Crystal record: CoCu3SnP10 (R3m)

The starting structure is that of Cu4SnP10 (R3m), with the Cu on one of its sites replaced by Co.

VASP relaxed the atoms and the lattice in PBE, with PBE PAW potentials (P, Co, Cu, Sn_d), a 520 eV cutoff, Gaussian smearing of 0.1 eV and 5×5×5 k-points along the computed cell's own vectors. The spins are collinear and spin–orbit coupling is left out, so no moment has an orbital part. An atom's moment is the part within a sphere round it, so the atoms' moments needn't add up to the cell's. In a test, such moments on V to Ni lay typically 0.2 to 0.4 μB from measured ordered moments.

Computing times, on virtual CPUs of a shared Intel Xeon server
Method | k-points | Work | Runs | Total CPU time
PBE (VASP) | 5×5×5 | 1 cell of 15 atoms, relaxed | 4 | 45 min
A total includes any relaxation, mostly from another method's geometry, and further runs for band edges, spin states, other properties or references, whose cells and meshes can differ.

The PBE formation energy is against the pure elements, each relaxed by the same method, and has no fitted corrections. In a test on known compounds, such values lay typically 0.05 eV per atom from measured enthalpies, and over 0.18 in one case of ten. It doesn't show whether the crystal is stable against other compounds.

The crystal is trigonal, R3m (No. 160, hexagonal axes), with a = 7.242 Å, c = 17.807 Å. These and the sites are of the conventional cell, and the computed one has 15 atoms.

Element | Site | Position | Spin moment in PBE (μB)
P | 9b | 0.3290, 0.1645, 0.1670 | 0.00
P | 3a | 0, 0, 0.1234 | 0.02
P | 9b | 0.3396, 0.1698, 0.2909 | 0.02
P | 9b | 0.0086, 0.5043, 0.0007 | 0.01
Co | 3a | 0, 0, 0.0000 | 0.81
Cu | 9b | 0.0100, 0.5050, 0.1272 | 0.00
Sn | 3a | 0, 0, 0.5743 | 0.00

Property | Method and value
Net spin moment of the 15-atom cell | PBE gives 1.12 μB
Formation energy | PBE gives −0.125 eV/atom
Volume | PBE gives 17.97 Å³ per atom

In PBE the state given has parallel spins, and no gap or one of under 0.1 eV. Its spins started with sizes of 2.5 μB on Co. The crystal was relaxed from a start with parallel spins. No other order was tried, so the true one is left open. The relaxation kept the symmetry of the atoms and their starting spins. Any distortions of under 0.02 Å were then averaged out.